Relaxed structures: NaF

A uniaxial stress strained NaF along [110]. Positive strain is tensile. The atoms and the rest of the lattice relaxed, so that the only stress is the imposed one.

NaF (Fm-3m), relaxed in PBE+D3 (Quantum ESPRESSO):
{"group": "Fm-3m", "cell": {"a": 4.658}, "sites": [["F", "4b", 0, 0, 0.5], ["Na", "4a", 0, 0, 0]]}

NaF (Fm-3m), relaxed in r2SCAN+D4 (VASP):
{"group": "Fm-3m", "cell": {"a": 4.564}, "sites": [["F", "4b", 0, 0, 0.5], ["Na", "4a", 0, 0, 0]]}

NaF (Fm-3m), -1% uniaxial strain along [110], relaxed in PBEsol (GPAW):
{"group": "Immm", "cell": {"a": 3.243, "b": 3.288, "c": 4.638}, "sites": [["F", "2c", 0, 0, 0.5], ["Na", "2a", 0, 0, 0]]}

NaF (Fm-3m), -1% uniaxial strain along [110], relaxed in PBE+D3 (Quantum ESPRESSO):
{"group": "Immm", "cell": {"a": 3.261, "b": 3.307, "c": 4.663}, "sites": [["F", "2c", 0, 0, 0.5], ["Na", "2a", 0, 0, 0]]}

NaF (Fm-3m), -1% uniaxial strain along [110], relaxed in r2SCAN+D4 (VASP):
{"group": "Immm", "cell": {"a": 3.196, "b": 3.239, "c": 4.569}, "sites": [["F", "2c", 0, 0, 0.5], ["Na", "2a", 0, 0, 0]]}

NaF (Fm-3m), -1% uniaxial strain along [110], relaxed in PBE (CP2K):
{"group": "Immm", "cell": {"a": 3.293, "b": 3.337, "c": 4.712}, "sites": [["F", "2c", 0, 0, 0.5], ["Na", "2a", 0, 0, 0]]}

NaF (Fm-3m), -2% uniaxial strain along [110], relaxed in PBEsol (GPAW):
{"group": "Immm", "cell": {"a": 3.21, "b": 3.302, "c": 4.644}, "sites": [["F", "2c", 0, 0, 0.5], ["Na", "2a", 0, 0, 0]]}

NaF (Fm-3m), -2% uniaxial strain along [110], relaxed in PBE+D3 (Quantum ESPRESSO):
{"group": "Immm", "cell": {"a": 3.228, "b": 3.321, "c": 4.668}, "sites": [["F", "2c", 0, 0, 0.5], ["Na", "2a", 0, 0, 0]]}

NaF (Fm-3m), -2% uniaxial strain along [110], relaxed in PBE (CP2K):
{"group": "Immm", "cell": {"a": 3.26, "b": 3.348, "c": 4.719}, "sites": [["F", "2c", 0, 0, 0.5], ["Na", "2a", 0, 0, 0]]}

NaF (Fm-3m), -3% uniaxial strain along [110], relaxed in PBEsol (GPAW):
{"group": "Immm", "cell": {"a": 3.177, "b": 3.316, "c": 4.648}, "sites": [["F", "2c", 0, 0, 0.5], ["Na", "2a", 0, 0, 0]]}

NaF (Fm-3m), -3% uniaxial strain along [110], relaxed in PBE+D3 (Quantum ESPRESSO):
{"group": "Immm", "cell": {"a": 3.195, "b": 3.335, "c": 4.671}, "sites": [["F", "2c", 0, 0, 0.5], ["Na", "2a", 0, 0, 0]]}

NaF (Fm-3m), -3% uniaxial strain along [110], relaxed in r2SCAN+D4 (VASP):
{"group": "Immm", "cell": {"a": 3.131, "b": 3.271, "c": 4.577}, "sites": [["F", "2c", 0, 0, 0.5], ["Na", "2a", 0, 0, 0]]}

NaF (Fm-3m), -3% uniaxial strain along [110], relaxed in PBE (CP2K):
{"group": "Immm", "cell": {"a": 3.227, "b": 3.361, "c": 4.726}, "sites": [["F", "2c", 0, 0, 0.5], ["Na", "2a", 0, 0, 0]]}

NaF (Fm-3m), -3% uniaxial strain along [110], other dimensions held, relaxed in PBEsol (GPAW):
{"group": "Immm", "cell": {"a": 3.177, "b": 3.276, "c": 4.633}, "sites": [["F", "2c", 0, 0, 0.5], ["Na", "2a", 0, 0, 0]]}

NaF (Fm-3m), -3% uniaxial strain along [110], other dimensions held, relaxed in PBE+D3 (Quantum ESPRESSO):
{"group": "Immm", "cell": {"a": 3.195, "b": 3.294, "c": 4.658}, "sites": [["F", "2c", 0, 0, 0.5], ["Na", "2a", 0, 0, 0]]}

NaF (Fm-3m), -3% uniaxial strain along [110], other dimensions held, relaxed in r2SCAN+D4 (VASP):
{"group": "Immm", "cell": {"a": 3.131, "b": 3.228, "c": 4.565}, "sites": [["F", "2c", 0, 0, 0.5], ["Na", "2a", 0, 0, 0]]}

NaF (Fm-3m), -3% uniaxial strain along [110], other dimensions held, relaxed in PBE (CP2K):
{"group": "Immm", "cell": {"a": 3.227, "b": 3.327, "c": 4.705}, "sites": [["F", "2c", 0, 0, 0.5], ["Na", "2a", 0, 0, 0]]}
